Relaxed structures: Pt3Se4Te2

In Pt3Se4Te2 at 4.5 GPa, every Pt atom was replaced by Mo, Sn or W. Each began in the structure of Pt3Se4Te2, and the atoms and the lattice relaxed at 4.5 GPa within its symmetry.

Pt3Se4Te2 (Cm), at 4.5 GPa, relaxed in rev-vdW-DF2 (VASP):
{"group": "Cm", "cell": {"a": 11.719, "b": 3.859, "c": 8.218, "beta": 90.95}, "sites": [["Pt", "2a", 0.004, 0, 0.0044], ["Pt", "2a", 0.1669, 0.5, 0.3276], ["Pt", "2a", 0.3354, 0, 0.6615], ["Se", "2a", 0.0326, 0.5, 0.8056], ["Se", "2a", 0.2042, 0, 0.1324], ["Se", "2a", 0.3653, 0.5, 0.459], ["Se", "2a", 0.4696, 0, 0.1992], ["Te", "2a", 0.1255, 0, 0.5374], ["Te", "2a", 0.2965, 0.5, 0.873]]}

Mo3Se4Te2 (Cm), at 4.5 GPa, relaxed in rev-vdW-DF2 (VASP):
{"group": "Cm", "cell": {"a": 14.103, "b": 3.312, "c": 8.533, "beta": 111.51}, "sites": [["Mo", "2a", 0.1854, 0.5, 0.388], ["Mo", "2a", 0.3303, 0, 0.6731], ["Mo", "2a", 0.4743, 0.5, 0.9527], ["Se", "2a", 0.028, 0.5, 0.7841], ["Se", "2a", 0.1338, 0, 0.5579], ["Se", "2a", 0.2908, 0.5, 0.8745], ["Se", "2a", 0.4899, 0, 0.1926], ["Te", "2a", 0.1873, 0, 0.1264], ["Te", "2a", 0.3801, 0.5, 0.4506]]}

Sn3Se4Te2 (Cm), at 4.5 GPa, relaxed in rev-vdW-DF2 (VASP):
{"group": "Cm", "cell": {"a": 12.937, "b": 3.933, "c": 8.956, "beta": 97.47}, "sites": [["Se", "2a", 0.043, 0.5, 0.7977], ["Se", "2a", 0.2111, 0, 0.1267], ["Se", "2a", 0.3779, 0.5, 0.4508], ["Se", "2a", 0.4611, 0, 0.2056], ["Sn", "2a", 0.0027, 0, 0.0082], ["Sn", "2a", 0.1663, 0.5, 0.3266], ["Sn", "2a", 0.339, 0, 0.6563], ["Te", "2a", 0.1148, 0, 0.5475], ["Te", "2a", 0.2841, 0.5, 0.8806]]}

W3Se4Te2 (Cm), at 4.5 GPa, relaxed in rev-vdW-DF2 (VASP):
{"group": "Cm", "cell": {"a": 16.016, "b": 3.297, "c": 7.59, "beta": 112.54}, "sites": [["Se", "2a", 0.1816, 0, 0.0672], ["Se", "2a", 0.3425, 0.5, 0.3918], ["Se", "2a", 0.4895, 0, 0.7694], ["Se", "2a", 0.4977, 0, 0.2722], ["Te", "2a", 0.1462, 0, 0.6064], ["Te", "2a", 0.337, 0.5, 0.917], ["W", "2a", 0.0255, 0, 0.0532], ["W", "2a", 0.1698, 0.5, 0.3185], ["W", "2a", 0.3101, 0, 0.6044]]}
